Relaxed structures: HfZrCN

The C and N atoms of HfZrCN were arranged in different patterns on the sites that they share. All patterns used one cell of 16 atoms with 8 of these sites, and the atoms and the lattice relaxed.

HfZrCN (Pmm2), relaxed in PBE:
{"group": "Pmm2", "cell": {"a": 3.244, "b": 5.447, "c": 5.605}, "sites": [["C", "2g", 0, 0.2468, 0.5], ["Hf", "1a", 0, 0, 0.8343], ["Hf", "1c", 0.5, 0, 0.3315], ["N", "2h", 0.5, 0.2468, 0], ["Zr", "1b", 0, 0.5, 0.1661], ["Zr", "1d", 0.5, 0.5, 0.6683]]}

HfZrCN (Cm), relaxed in PBE:
{"group": "Cm", "cell": {"a": 5.573, "b": 3.219, "c": 5.542, "beta": 90.05}, "sites": [["C", "2a", 0.4999, 0.5, 0.2478], ["Hf", "2a", 0.333, 0, 0.0039], ["N", "2a", 0.4999, 0.5, 0.7533], ["Zr", "2a", 0.1668, 0.5, 0.4952]]}

HfZrCN (P1), relaxed in PBE:
16
Lattice="-3.2207 5.5081 -0.0103 -3.2314 -5.5145 0.0017 3.2185 -0.0031 5.5844" pbc="T T T"
C -3.231 -4.152 0
N -3.257 -1.346 0.01
Zr -1.612 -2.782 0.924
Zr -1.613 2.76 0.935
Hf -3.218 -0.029 1.854
Hf -0.016 0.005 1.86
C -1.622 -4.155 2.793
C -1.639 -1.374 2.801
N -1.614 1.358 2.786
C -1.592 4.149 2.769
Zr 0.005 -2.768 3.722
Zr -0.012 2.776 3.717
Hf -1.617 -0.014 4.638
Hf 1.601 0.018 4.659
N -0.004 1.354 5.576
N 0.026 4.125 5.564
